Relaxed structures: PtNi6CuAl8

A uniaxial stress strained PtNi6CuAl8 along [001]. Positive strain is tensile. Indices refer to the conventional cell of the ordered crystal (Pmmm). On the tetragonal axes of the simpler crystal in which Cu and Pt aren't told apart, [001] is of the type <001>. The atoms and the rest of the lattice relaxed, so that the only stress is the imposed one.

PtNi6CuAl8 (Pmmm), -0.5% uniaxial strain along [001], relaxed in LDA (VASP):
{"group": "Pmmm", "cell": {"a": 2.868, "b": 5.741, "c": 11.566}, "sites": [["Al", "4u", 0, 0.2489, 0.3792], ["Al", "4u", 0, 0.2561, 0.1383], ["Cu", "1f", 0.5, 0.5, 0], ["Ni", "1d", 0.5, 0, 0.5], ["Ni", "1h", 0.5, 0.5, 0.5], ["Ni", "2s", 0.5, 0, 0.2564], ["Ni", "2t", 0.5, 0.5, 0.2592], ["Pt", "1b", 0.5, 0, 0]]}

PtNi6CuAl8 (Pmmm), -1% uniaxial strain along [001], relaxed in LDA (VASP):
{"group": "Pmmm", "cell": {"a": 2.872, "b": 5.757, "c": 11.508}, "sites": [["Al", "4u", 0, 0.2488, 0.3791], ["Al", "4u", 0, 0.2564, 0.138], ["Cu", "1f", 0.5, 0.5, 0], ["Ni", "1d", 0.5, 0, 0.5], ["Ni", "1h", 0.5, 0.5, 0.5], ["Ni", "2s", 0.5, 0, 0.2561], ["Ni", "2t", 0.5, 0.5, 0.2591], ["Pt", "1b", 0.5, 0, 0]]}

PtNi6CuAl8 (Pmmm), -1.5% uniaxial strain along [001], relaxed in LDA (VASP):
{"group": "Pmmm", "cell": {"a": 2.876, "b": 5.772, "c": 11.449}, "sites": [["Al", "4u", 0, 0.2488, 0.379], ["Al", "4u", 0, 0.2566, 0.1378], ["Cu", "1f", 0.5, 0.5, 0], ["Ni", "1d", 0.5, 0, 0.5], ["Ni", "1h", 0.5, 0.5, 0.5], ["Ni", "2s", 0.5, 0, 0.2558], ["Ni", "2t", 0.5, 0.5, 0.2591], ["Pt", "1b", 0.5, 0, 0]]}

PtNi6CuAl8 (Pmmm), -1.5% uniaxial strain along [001], other dimensions held, relaxed in LDA (VASP):
{"group": "Pmmm", "cell": {"a": 2.864, "b": 5.724, "c": 11.449}, "sites": [["Al", "4u", 0, 0.2487, 0.3791], ["Al", "4u", 0, 0.2567, 0.138], ["Cu", "1f", 0.5, 0.5, 0], ["Ni", "1d", 0.5, 0, 0.5], ["Ni", "1h", 0.5, 0.5, 0.5], ["Ni", "2s", 0.5, 0, 0.2559], ["Ni", "2t", 0.5, 0.5, 0.2592], ["Pt", "1b", 0.5, 0, 0]]}
